Relaxed structures: Cs2MoNaF6

In Cs2MoNaF6, every Na atom was replaced by Li, Zn, Cd or Tl. Each began in the structure of Cs2MoNaF6, and the atoms and the lattice relaxed within its symmetry.

Cs2MoLiF6 (Fm-3m), spin-polarized, unstable to distortion according to a learned potential, relaxed in PBE:
{"group": "Fm-3m", "cell": {"a": 8.787}, "sites": [["Cs", "8c", 0.25, 0.25, 0.25], ["F", "24e", 0, 0, 0.2381], ["Li", "4b", 0, 0, 0.5], ["Mo", "4a", 0, 0, 0]]}

Cs2MoCdF6 (Fm-3m), spin-polarized, unstable to distortion according to a learned potential, relaxed in r2SCAN (doubtful):
{"group": "Fm-3m", "cell": {"a": 9.159}, "sites": [["Cd", "4b", 0, 0, 0.5], ["Cs", "8c", 0.25, 0.25, 0.25], ["F", "24e", 0, 0, 0.2258], ["Mo", "4a", 0, 0, 0]]}

Cs2MoTlF6 (Fm-3m), spin-polarized, relaxed in PBE:
{"group": "Fm-3m", "cell": {"a": 9.562}, "sites": [["Cs", "8c", 0.25, 0.25, 0.25], ["F", "24e", 0, 0, 0.2168], ["Mo", "4a", 0, 0, 0], ["Tl", "4b", 0, 0, 0.5]]}
